Mg2VTaN4 (P2/m)

Mg2VTaN4 was derived from Mg2TiTaN4 (P2/m) by replacing Ti by V.

r2SCAN: meta-GGA DFT (our DFT code), gave the structure
PBEsol: plane-wave DFT (our DFT code), relaxed for itself
PBEsol+SOC: plane-wave DFT (VASP), at the r2SCAN geometry

Computing times, on virtual CPUs of a shared AMD EPYC server
Method | k-points | One run
r2SCAN (our DFT code) | 7×12×7 | 2.3 min on 1 CPU
r2SCAN (VASP) | 7×12×7 | not given
PBEsol (our DFT code) | 7×12×7 | 92 s on 1 CPU
PBEsol+SOC (VASP) | 7×12×7 | not given
MS-PBEl (VASP) | 7×12×7 | not given
HSE06 (our DFT code) | 6×10×6 | 3.9 min on 6 CPUs
PBEsol+DMFT (w2dynamics) | 12×8×8 | not given
One run is the wall time to compute the 8-atom cell from scratch, at fixed geometry with those k-points, plus any analysis of its bands, orbitals and charges, which differs between methods. DMFT's k-points and times are for primitive cells, which can have fewer atoms, and one run covers its bands and all the iterations of its loop.

r2SCAN tends to overstate a metal's moments. The density of states is a broadened average over interpolated bands, and can be 20% or more from the value at the Fermi level itself. Bulk Mg2VTaN4 was computed with parallel spins. At its relaxed geometry under PBEsol, the lower of two antiparallel starts ends within 15 meV per magnetic atom, so the true order is left open. That test may not hold for r2SCAN, which finds much larger moments.

Formation energy (eV/atom): r2SCAN gives −1.273, PBEsol gives −1.158
Spin moment per atom (μB): r2SCAN gives 0.23, PBEsol gives 0.14, PBEsol+SOC gives 0.18
Volume per atom (Å³): r2SCAN gives 10.01, PBEsol gives 9.77
Bulk modulus (GPa): PBEsol gives 211
Density of states at E_F (states/eV per atom): r2SCAN gives 0.25, PBEsol gives 0.38, PBEsol+SOC gives 0.36

It has no band gap in r2SCAN. Dynamical mean-field theory (PBEsol+DMFT in w2dynamics; U = 5.8 eV and J = 0.64 eV on V d; a static U of 6 eV on N p) describes the paramagnet at 600 K. Such results depend on U and J, and some true Mott insulators stay metals. The paramagnet is a metal whose quasiparticles are damped, so its mass enhancement is rough. It has a mass enhancement of 3.4 and unscreened d moments of up to 1.5 μB.

At 0 K, PBEsol finds no imaginary vibration at the zone centre, though the machine-learned potential SevenNet-0 finds it unstable, with imaginary vibration at the zone centre (down to 145i cm⁻¹).

The crystal is monoclinic (P2/m). Its primitive cell in POSCAR format:
Mg2VTaN4
1.0
5.237 0 -0.0211
0 3.0312 0
-1.7611 0 5.0518
N Mg V Ta
4 2 1 1
Direct
0.2453 0 0.7327
0.7547 0 0.2673
0.2593 0.5 0.2626
0.7407 0.5 0.7374
0 0 0
0.5 0.5 0
0 0.5 0.5
0.5 0 0.5